Relaxed structures: TiGe2

One point defect at a time was put into TiGe2: Ge vacancy; Ti vacancy; O interstitial. The perfect cell has 36 atoms. Its lattice was held, and the atoms relaxed.

A neutral Ge vacancy in TiGe2 (Fddd), 36-atom cell, relaxed in r2SCAN:
35
Lattice="0 8.6174 0 7.5465 0 4.3773 7.5465 0 -4.3773" pbc="T T T"
Ge 8.83 0.653 -2.163
Ti 6.289 2.124 -2.189
Ti 11.317 2.167 -2.172
Ge 3.806 3.595 -2.178
Ge 8.772 3.595 -2.199
Ge 11.269 5.031 -2.164
Ge 6.289 5.06 -2.189
Ti 8.8 6.471 -2.239
Ge 6.289 7.881 -2.189
Ti 3.778 6.471 -2.138
Ge 11.239 7.867 -2.089
Ti 7.506 0.037 -0.009
Ti 12.618 0.037 0.009
Ge 10.062 1.335 0
Ge 0.02 1.45 -0.009
Ge 5.011 1.45 0.009
Ge 2.516 2.857 0
Ge 7.535 2.862 -0.002
Ge 12.589 2.862 0.002
Ti 10.062 4.206 0
Ti 5.041 4.339 0.015
Ge 2.516 5.766 0
Ge 7.729 5.89 0.019
Ge 12.395 5.89 -0.019
Ti 2.516 8.604 0
Ge 5.018 7.191 0.053
Ge 8.885 7.867 2.089
Ge 6.289 0.67 2.189
Ge 11.294 0.653 2.163
Ti 8.807 2.167 2.172
Ge 6.289 3.617 2.189
Ge 8.855 5.031 2.164
Ti 6.289 6.412 2.189
Ge 7.559 7.191 4.325
Ti 7.537 4.339 4.363

A neutral Ge vacancy in TiGe2 (Fddd), 36-atom cell, relaxed in PBEsol:
35
Lattice="0 8.526 0 7.4886 0 4.3663 7.4886 0 -4.3663" pbc="T T T"
Ge 8.753 0.654 -2.166
Ti 6.24 2.107 -2.183
Ti 11.231 2.138 -2.166
Ge 3.77 3.562 -2.174
Ge 8.711 3.562 -2.193
Ge 6.24 4.998 -2.183
Ge 11.191 4.968 -2.165
Ti 8.734 6.404 -2.226
Ge 6.24 7.803 -2.183
Ti 3.747 6.404 -2.141
Ge 11.146 7.783 -2.072
Ti 7.449 0.036 -0.011
Ti 12.521 0.036 0.011
Ge 9.985 1.316 0
Ge 0.016 1.441 -0.01
Ge 4.977 1.441 0.01
Ge 2.496 2.82 0
Ge 7.482 2.835 -0.001
Ge 12.487 2.835 0.001
Ti 9.985 4.176 0
Ti 5.002 4.29 0.012
Ge 2.496 5.708 0
Ge 7.656 5.821 0.015
Ge 12.313 5.821 -0.015
Ti 2.496 8.514 0
Ge 4.977 7.111 0.051
Ge 8.823 7.783 2.072
Ge 6.24 0.655 2.183
Ge 11.217 0.654 2.166
Ti 8.739 2.138 2.166
Ge 6.24 3.579 2.183
Ge 8.778 4.968 2.165
Ti 6.24 6.35 2.183
Ge 7.504 7.111 4.315
Ti 7.479 4.29 4.354

A neutral Ti vacancy in TiGe2 (Fddd), 36-atom cell, relaxed in r2SCAN:
{"group": "C222", "cell": {"a": 8.755, "b": 15.093, "c": 8.617}, "sites": [["Ge", "4i", 0, 0, 0.1641], ["Ge", "4j", 0, 0.5, 0.3351], ["Ge", "4k", 0.25, 0.25, 0.5772], ["Ge", "4k", 0.25, 0.25, 0.9164], ["Ge", "8l", 0.0007, 0.1661, 0.6681], ["Ge", "8l", 0.0011, 0.3333, 0.1717], ["Ge", "8l", 0.2409, 0.0773, 0.4243], ["Ge", "8l", 0.2499, 0.4162, 0.0838], ["Ti", "2b", 0, 0.5, 0], ["Ti", "4g", 0, 0.1676, 0], ["Ti", "4h", 0, 0.3341, 0.5], ["Ti", "4k", 0.25, 0.25, 0.2518], ["Ti", "8l", 0.248, 0.4165, 0.7541]]}

A neutral Ti vacancy in TiGe2 (Fddd), 36-atom cell, relaxed in PBEsol:
{"group": "C222", "cell": {"a": 8.733, "b": 14.977, "c": 8.526}, "sites": [["Ge", "4i", 0, 0, 0.1676], ["Ge", "4j", 0, 0.5, 0.3347], ["Ge", "4k", 0.25, 0.25, 0.5771], ["Ge", "4k", 0.25, 0.25, 0.9171], ["Ge", "8l", 0.001, 0.1668, 0.6688], ["Ge", "8l", 0.0012, 0.3335, 0.1714], ["Ge", "8l", 0.2408, 0.0778, 0.4241], ["Ge", "8l", 0.2496, 0.0835, 0.0834], ["Ti", "2b", 0, 0.5, 0], ["Ti", "4g", 0, 0.1677, 0], ["Ti", "4h", 0, 0.3341, 0.5], ["Ti", "4k", 0.25, 0.25, 0.2522], ["Ti", "8l", 0.248, 0.4164, 0.7539]]}

A neutral O interstitial in TiGe2 (Fddd), 36-atom cell, relaxed in r2SCAN:
37
Lattice="0 8.6174 0 7.5465 0 4.3773 7.5465 0 -4.3773" pbc="T T T"
Ge 7.519 1.464 -4.339
Ti 7.575 4.23 -4.349
O 7.41 5.765 -3.046
Ge 8.781 0.704 -2.157
Ti 11.309 2.125 -2.16
Ti 6.281 2.203 -2.163
Ge 5.942 4.858 -2.238
Ge 11.291 4.97 -2.197
Ti 3.768 6.45 -2.168
Ti 8.946 6.476 -2.151
Ge 3.72 0.704 -2.142
Ge 8.832 3.437 -2.117
Ge 6.165 8.063 -2.091
Ge 5.012 1.431 0.02
Ge 10.031 1.41 0.026
Ge 2.497 2.842 0.049
Ge 12.51 2.821 0.034
Ti 5.025 4.281 0.034
Ti 10.022 4.302 0.002
Ge 2.534 5.702 -0.031
Ge 7.502 5.722 -0.005
Ge 12.475 5.733 -0.049
Ge 5.02 7.117 0.043
Ge 10.084 7.152 0.046
Ge 15.017 7.398 -0.017
Ti 2.461 8.543 0.047
Ti 7.538 8.567 0.017
Ti 12.574 8.575 0.048
Ge 7.518 2.842 0.064
Ge 6.288 0.698 2.205
Ti 8.786 2.128 2.226
Ge 11.173 3.522 2.221
Ge 6.254 3.583 2.241
Ge 8.737 5.033 2.191
Ti 6.276 6.452 2.209
Ge 8.822 7.843 2.17
Ge 3.813 7.907 2.207

A neutral O interstitial in TiGe2 (Fddd), 36-atom cell, relaxed in PBEsol:
37
Lattice="0 8.526 0 7.4886 0 4.3663 7.4886 0 -4.3663" pbc="T T T"
Ge 7.459 1.466 -4.329
Ti 7.51 4.209 -4.335
O 7.348 5.715 -3.021
Ge 8.712 0.688 -2.156
Ti 11.226 2.104 -2.154
Ti 6.232 2.167 -2.153
Ge 5.886 4.789 -2.21
Ge 11.207 4.918 -2.19
Ti 3.74 6.378 -2.166
Ge 3.695 0.689 -2.142
Ge 8.757 3.426 -2.112
Ti 8.884 6.408 -2.147
Ge 6.125 7.953 -2.094
Ge 4.971 1.411 0.02
Ge 9.952 1.402 0.02
Ge 12.412 2.791 0.039
Ti 4.98 4.228 0.042
Ti 9.947 4.256 0.002
Ge 2.504 5.647 -0.035
Ge 7.443 5.665 -0.015
Ge 12.393 5.678 -0.044
Ge 4.977 7.036 0.045
Ge 10.005 7.071 0.045
Ge 14.915 7.321 -0.033
Ti 2.449 8.459 0.043
Ti 7.479 8.477 0.014
Ti 12.482 8.487 0.046
Ge 2.475 2.799 0.055
Ge 7.459 2.801 0.064
Ge 6.242 0.684 2.198
Ti 8.721 2.102 2.22
Ge 6.207 3.547 2.237
Ge 11.077 3.489 2.219
Ge 8.67 4.972 2.178
Ti 6.233 6.378 2.203
Ge 3.785 7.83 2.204
Ge 8.758 7.775 2.16
